Relaxed structures: TiO2

Films of TiO2 with (110) faces were cut to different thicknesses. Each has the bulk's composition, and bare surfaces. The in-plane lattice was held at the bulk's, and all atoms relaxed.

The (110) surface of TiO2 (C2/m), 3.6 Å film, relaxed in PBE:
12
Lattice="6.6248 0 0 -1.7921 6.1602 0 0 0 15.5849" pbc="T T F"
O 4.077 1.292 6.324
O 1.112 2.037 6.888
Ti 3.847 2.916 7.281
O 5.482 3.677 7.283
O 2.483 4.313 7.34
Ti 4.184 0.205 7.748
Ti 0.649 3.665 7.837
O 0.558 5.718 8.245
O 5.976 0.194 8.302
Ti 0.986 0.955 8.303
O 3.72 1.833 8.697
O 0.756 2.578 9.261

The (110) surface of TiO2 (C2/m), 7.2 Å film, relaxed in PBE:
24
Lattice="6.6248 0 0 -1.7921 6.1602 0 0 0 19.1616" pbc="T T F"
O 4.001 1.222 6.422
O 1.405 2.233 6.972
Ti 3.668 2.842 7.227
O 5.347 3.571 7.158
O 2.516 4.458 7.249
Ti 0.504 3.776 7.673
Ti 4.255 0.074 7.84
O 0.451 5.737 7.963
O 6.105 0.388 8.054
Ti 1.09 1.015 8.37
O 3.532 1.948 8.809
O 0.568 2.962 9.252
O 2.473 5.924 9.91
O 1.301 0.778 10.353
Ti 3.743 1.711 10.792
O 5.352 2.338 11.108
O 2.59 3.149 11.198
Ti 0.577 2.652 11.322
Ti 2.537 5.11 11.489
O 0.524 4.428 11.913
Ti -0.627 6.044 11.935
O 4.318 5.315 12.004
O 3.427 0.493 12.19
O 0.831 1.504 12.74

The (110) surface of TiO2 (C2/m), 10.7 Å film, relaxed in PBE:
36
Lattice="6.6248 0 0 -1.7921 6.1602 0 0 0 22.7384" pbc="T T F"
O 3.997 1.201 6.448
O 1.398 2.236 6.968
O 5.331 3.598 7.051
Ti 3.649 2.852 7.186
O 2.491 4.482 7.262
Ti 0.472 3.801 7.604
Ti 4.228 0.085 7.898
O 0.42 5.755 7.986
O 6.081 0.394 8.16
Ti 1.072 1.045 8.41
O 3.53 2.033 8.791
O 0.477 2.979 9.183
O 2.33 6.036 9.99
O 1.419 0.963 10.404
Ti 3.687 1.704 10.743
O 5.288 2.361 11.062
O 2.576 3.223 11.128
Ti 0.505 2.699 11.184
O 0.465 4.518 11.61
Ti 2.535 5.042 11.555
O 4.377 5.381 11.677
Ti -0.646 6.037 11.996
O 3.413 0.618 12.335
O 0.71 1.705 12.749
O 2.563 4.763 13.555
O -0.49 5.708 13.948
Ti 3.76 0.537 14.328
O 5.377 1.188 14.578
Ti 0.604 1.496 14.84
O 2.621 1.986 14.752
Ti 2.569 3.941 15.134
O 0.55 3.259 15.476
Ti -0.609 4.89 15.552
O 4.334 4.144 15.687
O 1.643 5.506 15.77
O 0.836 0.381 16.291
